Relaxed structures: HfSeH2

In HfSeH2, every Se atom was replaced by S or Te. Each began in the structure of HfSeH2, and the atoms and the lattice relaxed within its symmetry.

HfSeH2 (Pmn21), relaxed in HSE06:
{"group": "Pmn2_1", "cell": {"a": 3.482, "b": 4.985, "c": 5.489}, "sites": [["H", "2a", 0, 0.101, 0.3675], ["H", "2a", 0, 0.8736, 0.6859], ["Hf", "2a", 0, 0.1116, 0.0005], ["Se", "2a", 0, 0.6252, 0.2061]]}

HfSH2 (Pmn21), relaxed in r2SCAN:
{"group": "Pmn2_1", "cell": {"a": 3.422, "b": 4.745, "c": 5.397}, "sites": [["H", "2a", 0, 0.1102, 0.3694], ["H", "2a", 0, 0.8664, 0.6866], ["Hf", "2a", 0, 0.1207, 0.9989], ["S", "2a", 0, 0.6317, 0.2052]]}

HfSH2 (Pmn21), relaxed in PBEsol:
{"group": "Pmn2_1", "cell": {"a": 3.384, "b": 4.694, "c": 5.346}, "sites": [["H", "2a", 0, 0.1146, 0.3728], ["H", "2a", 0, 0.8565, 0.69], ["Hf", "2a", 0, 0.1209, 0.9955], ["S", "2a", 0, 0.6302, 0.2018]]}

HfSH2 (Pmn21), relaxed in HSE06:
{"group": "Pmn2_1", "cell": {"a": 3.42, "b": 4.732, "c": 5.393}, "sites": [["H", "2a", 0, 0.1122, 0.3702], ["H", "2a", 0, 0.862, 0.6873], ["Hf", "2a", 0, 0.1209, 0.9981], ["S", "2a", 0, 0.6321, 0.2045]]}

HfTeH2 (Pmn21), relaxed in PBEsol:
{"group": "Pmn2_1", "cell": {"a": 3.557, "b": 5.361, "c": 5.573}, "sites": [["H", "2a", 0, 0.0844, 0.3663], ["H", "2a", 0, 0.8859, 0.6865], ["Hf", "2a", 0, 0.0984, 0.0026], ["Te", "2a", 0, 0.6126, 0.2047]]}

HfTeH2 (Pmn21), relaxed in HSE06:
{"group": "Pmn2_1", "cell": {"a": 3.598, "b": 5.401, "c": 5.641}, "sites": [["H", "2a", 0, 0.0841, 0.363], ["H", "2a", 0, 0.8901, 0.684], ["Hf", "2a", 0, 0.0993, 0.0049], ["Te", "2a", 0, 0.6159, 0.2081]]}

HfSH2 (Pmn21), held on the lattice of HfSeH2, relaxed in r2SCAN:
{"group": "Pmn2_1", "cell": {"a": 3.486, "b": 5.001, "c": 5.494}, "sites": [["H", "2a", 0, 0.1062, 0.366], ["H", "2a", 0, 0.8747, 0.6852], ["Hf", "2a", 0, 0.1174, 0.9997], ["S", "2a", 0, 0.6424, 0.2092]]}

HfSH2 (Pmn21), held on the lattice of HfSeH2, relaxed in PBEsol:
{"group": "Pmn2_1", "cell": {"a": 3.446, "b": 4.948, "c": 5.433}, "sites": [["H", "2a", 0, 0.1069, 0.3701], ["H", "2a", 0, 0.8663, 0.6895], ["Hf", "2a", 0, 0.1193, 0.9963], ["S", "2a", 0, 0.6402, 0.2042]]}

HfSH2 (Pmn21), held on the lattice of HfSeH2, relaxed in HSE06:
{"group": "Pmn2_1", "cell": {"a": 3.482, "b": 4.985, "c": 5.489}, "sites": [["H", "2a", 0, 0.1076, 0.3671], ["H", "2a", 0, 0.8712, 0.6859], ["Hf", "2a", 0, 0.1182, 0.9992], ["S", "2a", 0, 0.643, 0.208]]}
